Relaxed structures: MnS2

One point defect at a time was put into MnS2: S vacancy (site 4 of 4); S interstitial; H interstitial. The perfect cell has 24 atoms. Its lattice was held, and the atoms relaxed.

A neutral S vacancy (site 4 of 4) in MnS2 (Pm), 24-atom cell, spin-polarized, relaxed in rVV10:
23
Lattice="3.3286 5.6517 0 3.3286 -5.6517 0 3.3286 0.0001 -11.3907" pbc="T T T"
S 4.981 0.504 -10.201
S 8.333 0.504 -10.201
S 6.657 -2.316 -9.967
S 6.657 3.349 -9.987
S 6.657 1.294 -7.367
S 4.936 -1.425 -7.011
S 5.05 4.227 -7.011
S 3.329 1.322 -6.784
Mn 3.329 -2.654 -5.848
Mn 5.313 0.511 -5.835
Mn 8.001 0.511 -5.835
Mn 6.657 -2.241 -5.68
S 4.983 -3.337 -4.401
S 5.002 2.314 -4.401
S 6.657 -0.408 -4.264
S 1.677 -1.377 -1.516
S 4.98 -1.377 -1.516
S 3.329 -4.186 -1.296
S 3.329 1.46 -1.292
Mn 3.329 -0.573 -0.057
Mn 3.329 5.076 -0.089
Mn 1.663 2.544 -0.026
Mn 4.994 2.544 -0.026

A neutral S vacancy (site 4 of 4) in MnS2 (Pm), 24-atom cell, spin-polarized, relaxed in r2SCAN+rVV10 (doubtful):
23
Lattice="3.3396 5.7355 0.0001 3.3396 -5.7355 -0.0001 3.3396 0 -11.4302" pbc="T T T"
S 5.003 0.49 -10.158
S 8.356 0.49 -10.158
S 6.679 -2.375 -10.133
S 6.679 3.369 -10.146
S 6.679 1.395 -7.331
S 4.973 -1.442 -6.983
S 3.34 1.405 -7.02
S 5.046 4.294 -6.983
Mn 4.889 -5.171 -5.839
Mn 3.34 -2.604 -5.826
Mn 5.13 0.564 -5.838
Mn 6.679 -2.402 -5.69
S 5.007 -3.363 -4.379
S 6.679 -0.449 -4.424
S 5.012 2.372 -4.379
S 3.34 -4.265 -1.373
S 1.676 -1.404 -1.388
S 5.004 -1.404 -1.388
S 3.34 1.462 -1.366
Mn 3.34 5.277 -0.062
Mn 3.34 -0.463 -0.043
Mn 1.668 2.421 -0.042
Mn 5.011 2.421 -0.042

A neutral S interstitial in MnS2 (Pm), 24-atom cell, spin-polarized, relaxed in rVV10:
25
Lattice="3.3286 5.6517 0 3.3286 -5.6517 0 3.3286 0.0001 -11.3907" pbc="T T T"
Mn 4.993 -2.134 -11.289
Mn 6.733 -5.168 -11.231
Mn 6.581 0.483 -11.231
Mn 8.321 -2.636 -11.115
S 8.321 1.49 -10.028
S 6.698 -1.419 -9.903
S 6.617 4.232 -9.903
S 4.993 1.26 -9.737
S 4.993 -2.413 -7.445
S 4.993 3.289 -7.311
S 3.312 0.41 -7.133
S 6.674 0.41 -7.133
Mn 3.244 2.506 -5.989
Mn 6.742 2.506 -5.989
Mn 4.993 -0.778 -5.947
Mn 4.993 5.029 -5.834
S 4.993 1.338 -4.946
S 4.993 -4.244 -4.634
S 3.349 -1.485 -4.454
S 6.637 -1.485 -4.454
S 4.993 1.116 -3.016
S 1.664 -0.366 -1.337
S 3.319 -3.248 -1.162
S 3.339 2.403 -1.162
S 4.993 -0.622 -0.948

A neutral S interstitial in MnS2 (Pm), 24-atom cell, spin-polarized, relaxed in r2SCAN+rVV10 (doubtful):
25
Lattice="3.3396 5.7355 0.0001 3.3396 -5.7355 -0.0001 3.3396 0 -11.4302" pbc="T T T"
Mn 6.702 -5.318 -11.266
Mn 5.009 -2.363 -11.274
Mn 6.656 0.417 -11.266
Mn 8.349 -2.464 -11.138
S 8.349 1.398 -10.004
S 6.663 -1.458 -9.911
S 5.009 1.331 -9.896
S 6.695 4.277 -9.91
S 5.009 -2.454 -7.432
S 3.34 0.432 -7.207
S 6.678 0.432 -7.207
S 5.009 3.36 -7.243
Mn 5.009 -0.708 -6.01
Mn 3.251 2.453 -6.016
Mn 6.768 2.453 -6.016
Mn 5.009 5.252 -5.876
S 5.009 1.367 -4.939
S 5.009 -4.278 -4.604
S 3.347 -1.476 -4.576
S 6.672 -1.476 -4.576
S 5.009 1.354 -3.035
S 1.67 -0.493 -1.223
S 3.38 -3.347 -1.095
S 5.009 -0.598 -1.083
S 3.299 2.389 -1.095

A neutral H interstitial in MnS2 (Pm), 24-atom cell, spin-polarized, relaxed in rVV10:
25
Lattice="3.3286 5.6517 0 3.3286 -5.6517 0 3.3286 0.0001 -11.3907" pbc="T T T"
S 8.321 0.626 -10.208
S 6.692 -2.272 -10.114
S 6.623 3.38 -10.114
S 4.993 0.491 -9.914
S 4.993 4.241 -7.224
S 4.993 -1.302 -7.058
S 3.283 1.464 -7.136
S 6.703 1.464 -7.136
Mn 4.993 -5.278 -5.785
Mn 3.282 -2.29 -5.784
Mn 6.704 -2.29 -5.784
Mn 4.993 0.695 -5.777
S 4.993 -3.281 -4.508
S 3.374 -0.396 -4.426
S 6.612 -0.396 -4.426
S 4.993 2.483 -4.345
H 4.993 -1.45 -2.467
S 1.664 -1.248 -1.52
S 3.304 -4.137 -1.408
S 3.353 1.515 -1.408
S 4.993 -1.37 -1.095
Mn 4.993 2.628 -0.069
Mn 3.153 -0.312 -0.026
Mn 1.664 2.171 -0.015
Mn 3.504 5.34 -0.026

A neutral H interstitial in MnS2 (Pm), 24-atom cell, spin-polarized, relaxed in r2SCAN+rVV10 (doubtful):
25
Lattice="3.3396 5.7355 0.0001 3.3396 -5.7355 -0.0001 3.3396 0 -11.4302" pbc="T T T"
S 6.681 -2.316 -10.173
S 8.349 0.565 -10.175
S 6.677 3.419 -10.173
S 5.009 0.593 -10.011
S 5.009 -1.34 -7.129
S 3.339 1.525 -7.12
S 6.68 1.525 -7.12
S 5.009 4.394 -7.136
Mn 5.009 -5.174 -5.793
Mn 3.336 -2.286 -5.8
Mn 6.683 -2.286 -5.8
Mn 5.009 0.578 -5.794
S 5.009 -3.238 -4.479
S 3.345 -0.377 -4.461
S 6.674 -0.377 -4.461
S 5.009 2.496 -4.467
H 5.009 -1.695 -2.581
S 3.344 -4.203 -1.392
S 1.67 -1.351 -1.389
S 3.335 1.532 -1.392
S 5.009 -1.4 -1.25
Mn 5.009 2.472 -0.061
Mn 3.236 -0.333 -0.01
Mn 1.67 2.354 -0.001
Mn 3.443 5.402 -0.009
